Relaxed structures: ZrGe

The outermost plane of Ge on both faces of a (10-10) film of ZrGe was replaced by Al or Si. The film has 12 atoms in its cell. They relaxed, at the in-plane lattice that an earlier step gave it.

A (10-10) film of ZrGe, about 10 Å thick, relaxed in PBE (GPAW):
12
Lattice="3.811 0 0 0 6.8479 0 0 0 21.8155" pbc="T T F"
Ge 1.897 5.136 6.69
Zr 3.803 3.49 7.715
Zr 3.803 6.781 7.715
Ge 1.897 1.712 8.596
Ge 3.803 5.136 9.884
Zr 1.897 0 10.908
Zr 1.897 3.424 10.908
Ge 3.803 1.712 11.931
Ge 1.897 5.136 13.219
Zr 3.803 0.066 14.1
Zr 3.803 3.358 14.1
Ge 1.897 1.712 15.125

A (10-10) film of ZrGe, about 10 Å thick, with Al for the outermost Ge, relaxed in PBE (GPAW):
12
Lattice="3.811 0 0 0 6.8479 0 0 0 21.4453" pbc="T T F"
Al 1.897 5.136 6.232
Zr 3.803 3.456 7.567
Zr 3.803 6.816 7.567
Ge 1.897 1.712 8.453
Ge 3.803 5.136 9.68
Zr 1.897 0 10.723
Zr 1.897 3.424 10.723
Ge 3.803 1.712 11.765
Ge 1.897 5.136 12.992
Zr 3.803 0.032 13.878
Zr 3.803 3.392 13.878
Al 1.897 1.712 15.213

A (10-10) film of ZrGe, about 10 Å thick, with Si for the outermost Ge, relaxed in PBE (GPAW):
12
Lattice="3.811 0 0 0 6.8479 0 0 0 21.4453" pbc="T T F"
Si 1.897 5.136 6.583
Zr 3.803 3.501 7.527
Zr 3.803 6.771 7.527
Ge 1.897 1.712 8.402
Ge 3.803 5.136 9.707
Zr 1.897 0 10.723
Zr 1.897 3.424 10.723
Ge 3.803 1.712 11.739
Ge 1.897 5.136 13.043
Zr 3.803 0.077 13.919
Zr 3.803 3.347 13.919
Si 1.897 1.712 14.862
